Relaxed structures: GaB2P3

In GaB2P3, every B atom was replaced by Al or In. Each began in the structure of GaB2P3, and the atoms and the lattice relaxed within its symmetry.

GaB2P3 (P3m1), relaxed in PBEsol (VASP):
{"group": "P3m1", "cell": {"a": 3.391, "c": 8.515}, "sites": [["B", "1b", "1/3", "2/3", 0.653], ["B", "1c", "2/3", "1/3", 0.3502], ["Ga", "1a", 0, 0, 0.0052], ["P", "1a", 0, 0, 0.2784], ["P", "1b", "1/3", "2/3", 0.8824], ["P", "1c", "2/3", "1/3", 0.5808]]}

GaB2P3 (P3m1), relaxed in PBE (GPAW):
{"group": "P3m1", "cell": {"a": 3.434, "c": 8.632}, "sites": [["B", "1b", "1/3", "2/3", 0.6524], ["B", "1c", "2/3", "1/3", 0.3517], ["Ga", "1a", 0, 0, 0.005], ["P", "1a", 0, 0, 0.2803], ["P", "1b", "1/3", "2/3", 0.88], ["P", "1c", "2/3", "1/3", 0.5805]]}

GaB2P3 (P3m1), relaxed in r2SCAN (GPAW):
{"group": "P3m1", "cell": {"a": 3.422, "c": 8.568}, "sites": [["B", "1b", "1/3", "2/3", 0.6533], ["B", "1c", "2/3", "1/3", 0.3509], ["Ga", "1a", 0, 0, 0.0043], ["P", "1a", 0, 0, 0.2786], ["P", "1b", "1/3", "2/3", 0.8822], ["P", "1c", "2/3", "1/3", 0.5807]]}

GaAl2P3 (P3m1), relaxed in r2SCAN (GPAW):
{"group": "P3m1", "cell": {"a": 3.876, "c": 9.49}, "sites": [["Al", "1b", "1/3", "2/3", 0.6664], ["Al", "1c", "2/3", "1/3", 0.333], ["Ga", "1a", 0, 0, 0.0003], ["P", "1a", 0, 0, 0.2508], ["P", "1b", "1/3", "2/3", 0.916], ["P", "1c", "2/3", "1/3", 0.5834]]}

GaIn2P3 (P3m1), relaxed in PBEsol (VASP):
{"group": "P3m1", "cell": {"a": 4.053, "c": 9.955}, "sites": [["Ga", "1a", 0, 0, 0.0005], ["In", "1b", "1/3", "2/3", 0.6738], ["In", "1c", "2/3", "1/3", 0.3277], ["P", "1a", 0, 0, 0.2366], ["P", "1b", "1/3", "2/3", 0.9296], ["P", "1c", "2/3", "1/3", 0.5819]]}

GaIn2P3 (P3m1), relaxed in PBE (GPAW):
{"group": "P3m1", "cell": {"a": 4.113, "c": 10.089}, "sites": [["Ga", "1a", 0, 0, 0.0007], ["In", "1b", "1/3", "2/3", 0.6728], ["In", "1c", "2/3", "1/3", 0.3279], ["P", "1a", 0, 0, 0.2382], ["P", "1b", "1/3", "2/3", 0.9282], ["P", "1c", "2/3", "1/3", 0.5821]]}

GaIn2P3 (P3m1), relaxed in r2SCAN (GPAW):
{"group": "P3m1", "cell": {"a": 4.074, "c": 10.005}, "sites": [["Ga", "1a", 0, 0, 0.0008], ["In", "1b", "1/3", "2/3", 0.6733], ["In", "1c", "2/3", "1/3", 0.3277], ["P", "1a", 0, 0, 0.2374], ["P", "1b", "1/3", "2/3", 0.9288], ["P", "1c", "2/3", "1/3", 0.5819]]}
